Crystal record: C4H5BrAtN3 (P-1)

This crystal was built from C4H5BrClN3 (P-1) by replacing Cl by At.

How was it computed?
Structure relaxed by HSE06+D3 in the program VASP. Relaxed separately: r2SCAN+D3(BJ) (our DFT code).

Computing times, on virtual CPUs of a shared AMD EPYC server
Method | k-points | One run
HSE06+D3 (VASP) | 3×2×2 | not given
r2SCAN+D3(BJ) (our DFT code) | 4×3×3 | 73 s on 2 CPUs
TASK (VASP) | 4×3×3 | not given
DD-r2SCANH (VASP) | 2×2×2 | not given
One run is the wall time to compute the 28-atom cell from scratch, at fixed geometry with those k-points, plus any analysis of its bands, orbitals and charges, which differs between methods. One run of DD-r2SCANH (VASP) leaves out the run for its permittivity. Semilocal runs correct the energies, forces and stresses of HSE06+D3 (VASP) for a coarse k-mesh, and a single run's time leaves them out.

The formation energy's elemental references include the Br2 molecule and diamond-cubic C. Spin-orbit coupling splits the 6p bands of At by 2 eV or more, so the gaps, masses and densities of states of a method without it are rough. HSE06+D3 (VASP): In tests on layered crystals, this functional mostly had a layer's own lattice within 1%, but put the layers 2 to 3% too far apart. The HSE06+D3 k-mesh is coarse, which can put its gap about 0.05 eV off.

Where are the atoms?
The crystal is triclinic, P-1 (No. 2), with a = 6.122 Å, b = 8.038 Å, c = 8.706 Å, α = 89.5°, β = 83.1°, γ = 76.1°. Its sites are H 2i (0.496, 0.721, 0.073), 2i (0.751, 0.528, 0.206), 2i (0.331, 0.526, 0.604), 2i (0.052, 0.234, 0.480), 2i (0.143, 0.896, 0.050); C 2i (0.427, 0.644, 0.298), 2i (0.069, 0.758, 0.416), 2i (0.007, 0.852, 0.286), 2i (0.168, 0.834, 0.159); N 2i (0.373, 0.731, 0.168), 2i (0.634, 0.548, 0.301), 2i (0.272, 0.658, 0.422); At 2i (0.205, 0.286, 0.146); Br 2i (0.281, 0.002, 0.719).

What does the calculation predict?
Property | Method and value
Band gap (eV) | HSE06+D3 gives 2.68, r2SCAN+D3(BJ) gives 1.98
Formation energy (eV/atom) | r2SCAN+D3(BJ) gives −0.151
Volume per atom (Å³) | HSE06+D3 gives 14.74, r2SCAN+D3(BJ) gives 14.35

In HSE06+D3 the valence edge is mainly At p; the conduction edge is mainly C p and N p. The hybrid DD-r2SCANH in the program VASP disagrees on the band gap, giving 3.81 eV.

What is known of its stability?
At 0 K, rVV10 in our DFT code finds no imaginary vibration at the zone centre.